Relaxed structures: Y2Sc2GaN5

One point defect at a time was put into Y2Sc2GaN5: Sc vacancy (site 2 of 2); Y vacancy (site 2 of 2); N interstitial. The perfect cell has 30 atoms. Its lattice was held, and the atoms relaxed.

Y2Sc2GaN5 (R3m), relaxed in r2SCAN+D3(BJ):
{"group": "R3m", "cell": {"a": 3.266, "c": 39.364}, "sites": [["Ga", "3a", 0, 0, 0.4031], ["N", "3a", 0, 0, 0.0996], ["N", "3a", 0, 0, 0.3019], ["N", "3a", 0, 0, 0.4969], ["N", "3a", 0, 0, 0.7075], ["N", "3a", 0, 0, 0.8951], ["Sc", "3a", 0, 0, 0.1956], ["Sc", "3a", 0, 0, 0.7973], ["Y", "3a", 0, 0, 0.005], ["Y", "3a", 0, 0, 0.5981]]}

A neutral Sc vacancy (site 2 of 2) in Y2Sc2GaN5 (R3m), 30-atom cell, spin-polarized, relaxed in r2SCAN:
29
Lattice="-4.9156 2.838 0 4.9156 2.838 0 1.6385 -0.946 -13.1639" pbc="T T T"
N 0 0 -11.93
N -1.639 2.838 -11.915
N 1.638 2.838 -11.93
Y 1.667 0.93 -10.417
Y -1.639 0.98 -10.416
Y -0.03 3.767 -10.416
N 0.132 1.816 -9.086
N 3.277 2.044 -9.088
N 1.507 4.654 -9.088
Sc 0.001 -0.001 -7.722
Sc 1.639 2.838 -7.722
N 1.508 1.021 -6.368
N 3.277 3.632 -6.368
N 0.131 3.86 -6.368
Sc 3.277 1.834 -5.242
Sc -3.227 1.921 -5.242
Sc -0.048 1.92 -5.243
N -1.637 2.837 -3.945
N 1.639 2.839 -3.879
N 4.915 2.837 -3.879
Ga 1.611 0.962 -2.774
Ga 0.027 3.8 -2.781
Ga 3.277 3.753 -2.781
N -3.275 1.897 -1.602
N -0.001 1.892 -1.603
N 3.274 1.888 -1.602
Y -1.629 2.833 -0.205
Y 4.905 2.832 -0.189
Y 1.638 2.85 -0.189

A neutral Sc vacancy (site 2 of 2) in Y2Sc2GaN5 (R3m), 30-atom cell, spin-polarized, relaxed in PBEsol:
29
Lattice="-4.8908 2.8237 0 4.8908 2.8237 0 1.6303 -0.9412 -13.068" pbc="T T T"
N 0 0 -11.844
N -1.63 2.824 -11.837
N 1.631 2.824 -11.844
Y 1.662 0.923 -10.33
Y -1.63 0.98 -10.329
Y -0.033 3.745 -10.329
N 0.136 1.804 -9.014
N 3.261 2.039 -9.015
N 1.495 4.628 -9.015
Sc 0 0 -7.679
Sc 1.63 2.824 -7.679
N 1.5 1.017 -6.317
N 3.26 3.614 -6.317
N 0.13 3.84 -6.317
Sc 3.26 1.826 -5.211
Sc -3.212 1.911 -5.211
Sc -0.048 1.91 -5.211
N 0 0 -3.862
N -1.63 2.823 -3.923
N 1.63 2.824 -3.862
Ga 1.606 0.955 -2.754
Ga 3.26 3.736 -2.76
Ga 0.025 3.78 -2.76
N -3.257 1.887 -1.59
N -0.001 1.883 -1.59
N 3.259 1.877 -1.59
Y -1.621 2.818 -0.197
Y 1.63 2.835 -0.183
Y 4.881 2.818 -0.183

A neutral Sc vacancy (site 2 of 2) in Y2Sc2GaN5 (R3m), 30-atom cell, spin-polarized, relaxed in r2SCAN+D3(BJ):
29
Lattice="-4.8989 2.8284 0 4.8989 2.8284 0 1.633 -0.9428 -13.1212" pbc="T T T"
N 0 0 -11.891
N -1.633 2.828 -11.877
N 1.633 2.828 -11.891
Y 1.662 0.926 -10.381
Y -1.633 0.977 -10.38
Y -0.03 3.754 -10.38
N 0.128 1.812 -9.052
N 3.266 2.033 -9.053
N 1.505 4.64 -9.053
Sc 0 -0.001 -7.694
Sc 1.634 2.828 -7.694
N 1.506 1.016 -6.349
N 3.266 3.624 -6.349
N 0.128 3.845 -6.349
Sc 3.266 1.829 -5.225
Sc -3.217 1.914 -5.225
Sc -0.048 1.913 -5.225
N -1.632 2.828 -3.93
N 1.633 2.829 -3.869
N 4.898 2.828 -3.869
Ga 1.608 0.957 -2.767
Ga 3.265 3.743 -2.773
Ga 0.024 3.786 -2.773
N -3.263 1.89 -1.601
N -0.001 1.886 -1.601
N 3.263 1.881 -1.601
Y -1.624 2.823 -0.204
Y 1.633 2.84 -0.191
Y 4.888 2.823 -0.191

A neutral Y vacancy (site 2 of 2) in Y2Sc2GaN5 (R3m), 30-atom cell, spin-polarized, relaxed in r2SCAN:
29
Lattice="-4.9156 2.838 0 4.9156 2.838 0 1.6385 -0.946 -13.1639" pbc="T T T"
N -1.532 2.776 -12.005
N 4.808 2.777 -12.008
N 1.637 2.962 -12.008
Y 0.001 3.784 -10.44
Y 3.277 3.783 -10.44
N -0.112 1.956 -8.914
N 3.39 1.956 -8.913
N 1.639 4.6 -8.913
Sc 0.04 0.024 -7.793
Sc 1.637 2.791 -7.793
Sc -1.675 2.859 -7.792
N 1.639 0.945 -6.451
N -1.637 0.946 -6.396
N 0.001 3.783 -6.396
Sc -0.014 1.9 -5.176
Sc 3.293 1.9 -5.199
Sc 1.64 4.712 -5.199
N 0.005 0 -3.928
N -1.644 2.841 -3.929
N 1.641 2.834 -3.928
Ga 1.676 0.925 -2.765
Ga 0 3.83 -2.752
Ga 3.237 3.762 -2.752
N -0.003 1.894 -1.622
N 3.278 1.894 -1.642
N 1.638 4.728 -1.642
Y -0.001 0.029 -0.154
Y -1.617 2.826 -0.156
Y 1.613 2.825 -0.154

A neutral Y vacancy (site 2 of 2) in Y2Sc2GaN5 (R3m), 30-atom cell, spin-polarized, relaxed in PBEsol (doubtful):
29
Lattice="-4.8908 2.8237 0 4.8908 2.8237 0 1.6303 -0.9412 -13.068" pbc="T T T"
N -1.513 2.756 -11.913
N 4.774 2.756 -11.915
N 1.63 2.959 -11.915
Y -1.63 0.941 -10.383
Y 0 3.765 -10.383
N -0.116 1.95 -8.837
N 3.378 1.95 -8.837
N 1.631 4.571 -8.837
Sc 0.039 0.023 -7.736
Sc -1.668 2.846 -7.736
Sc 1.63 2.778 -7.736
N -1.629 0.941 -6.355
N 1.631 0.941 -6.403
N 0.001 3.764 -6.355
Sc 3.274 1.889 -5.153
Sc 1.631 4.691 -5.153
Sc -0.012 1.89 -5.138
N 0.004 0 -3.927
N -1.636 2.827 -3.927
N 1.633 2.82 -3.927
Ga 1.656 0.926 -2.727
Ga 3.234 3.75 -2.717
Ga 0 3.796 -2.717
N -0.002 1.884 -1.637
N 3.261 1.883 -1.634
N 1.63 4.705 -1.634
Y 0 0.036 -0.136
Y -1.601 2.807 -0.136
Y 1.599 2.806 -0.136

A neutral Y vacancy (site 2 of 2) in Y2Sc2GaN5 (R3m), 30-atom cell, spin-polarized, relaxed in r2SCAN+D3(BJ):
29
Lattice="-4.8989 2.8284 0 4.8989 2.8284 0 1.633 -0.9428 -13.1212" pbc="T T T"
N -1.529 2.768 -11.964
N 4.794 2.769 -11.967
N 1.632 2.949 -11.967
Y 0.001 3.771 -10.406
Y 3.266 3.77 -10.406
N -0.108 1.948 -8.885
N 3.375 1.948 -8.884
N 1.633 4.589 -8.884
Sc 0.04 0.024 -7.766
Sc -1.67 2.85 -7.765
Sc 1.632 2.782 -7.766
N -1.632 0.943 -6.377
N 1.634 0.942 -6.428
N 0.001 3.77 -6.377
Sc -0.014 1.893 -5.159
Sc 3.281 1.893 -5.18
Sc 1.634 4.697 -5.18
N 0.005 0 -3.916
N -1.638 2.831 -3.916
N 1.635 2.824 -3.916
Ga 1.667 0.923 -2.757
Ga 0 3.813 -2.745
Ga 3.229 3.75 -2.745
N -0.002 1.887 -1.622
N 3.267 1.887 -1.638
N 1.632 4.712 -1.638
Y -0.001 0.028 -0.155
Y -1.612 2.816 -0.157
Y 1.608 2.815 -0.155

A neutral N interstitial in Y2Sc2GaN5 (R3m), 30-atom cell, relaxed in r2SCAN:
31
Lattice="-4.9156 2.838 0 4.9156 2.838 0 1.6386 -0.946 -13.1639" pbc="T T T"
N 4.852 2.822 -11.856
N -1.699 2.815 -11.845
N 1.569 2.814 -11.843
Y 1.571 0.928 -10.432
Y -0.063 3.762 -10.432
Y 3.221 3.772 -10.426
N -0.056 1.891 -8.995
N 3.219 1.906 -8.99
N 1.576 4.729 -8.993
Sc 1.577 2.833 -7.762
Sc 4.865 2.831 -7.763
Sc -1.693 2.855 -7.724
N 1.605 0.977 -6.489
N -0.074 3.813 -6.486
N -1.689 1.002 -6.427
Sc 0.018 1.856 -5.251
Sc 1.528 4.708 -5.261
Sc 3.229 2 -5.209
N -0.128 0.12 -3.902
N 1.675 2.995 -3.881
N -1.04 3.041 -3.819
N -2.341 3.072 -3.83
Ga 1.432 1.275 -2.668
Ga 0.199 4.089 -2.744
Ga 3.269 3.57 -2.601
N -0.066 1.798 -1.497
N 3.191 1.923 -1.479
N 1.585 4.661 -1.48
Y -1.701 2.806 -0.22
Y 1.558 2.8 -0.075
Y -0.057 5.625 -0.084

A neutral N interstitial in Y2Sc2GaN5 (R3m), 30-atom cell, relaxed in PBEsol:
31
Lattice="-4.8908 2.8237 0 4.8908 2.8237 0 1.6303 -0.9412 -13.068" pbc="T T T"
N -1.683 2.804 -11.767
N 1.567 2.803 -11.767
N 4.834 2.809 -11.776
Y 1.57 0.929 -10.346
Y -0.058 3.75 -10.346
Y 3.209 3.758 -10.343
N -0.051 1.88 -8.924
N 3.204 1.896 -8.924
N 1.57 4.704 -8.921
Sc -1.685 2.835 -7.666
Sc 1.572 2.82 -7.715
Sc 4.839 2.818 -7.715
N -1.683 0.99 -6.387
N 1.606 0.967 -6.429
N -0.084 3.789 -6.428
Sc 0.03 1.834 -5.226
Sc 3.208 2.014 -5.2
Sc 1.496 4.665 -5.23
N -0.128 0.117 -3.892
N 1.658 2.958 -3.877
N -2.32 3.026 -3.798
N -1.043 3.015 -3.79
Ga 0.158 4.068 -2.678
Ga 1.418 1.255 -2.641
Ga 3.229 3.561 -2.579
N -0.074 1.814 -1.495
N 3.194 1.905 -1.478
N 1.596 4.652 -1.487
Y -1.686 2.804 -0.186
Y 1.561 2.797 -0.066
Y 4.842 2.79 -0.071

A neutral N interstitial in Y2Sc2GaN5 (R3m), 30-atom cell, relaxed in r2SCAN+D3(BJ):
31
Lattice="-4.8989 2.8284 0 4.8989 2.8284 0 1.633 -0.9428 -13.1212" pbc="T T T"
N -1.691 2.808 -11.808
N 1.565 2.807 -11.806
N 4.838 2.815 -11.819
Y 1.568 0.926 -10.396
Y -0.061 3.751 -10.396
Y 3.211 3.76 -10.391
N -0.054 1.884 -8.964
N 3.209 1.899 -8.96
N 1.572 4.712 -8.962
Sc -1.687 2.843 -7.696
Sc 1.573 2.823 -7.734
Sc 4.848 2.821 -7.735
N 1.601 0.97 -6.467
N -0.075 3.797 -6.464
N -1.684 0.995 -6.407
Sc 0.019 1.846 -5.233
Sc 3.217 1.989 -5.19
Sc 1.519 4.687 -5.242
N -0.127 0.121 -3.889
N 1.666 2.98 -3.869
N -1.036 3.028 -3.808
N -2.335 3.051 -3.816
Ga 1.425 1.267 -2.662
Ga 0.185 4.074 -2.726
Ga 3.25 3.57 -2.597
N -0.066 1.801 -1.495
N 3.186 1.917 -1.483
N 1.583 4.65 -1.482
Y -1.694 2.8 -0.216
Y 1.556 2.793 -0.078
Y -0.054 5.611 -0.087
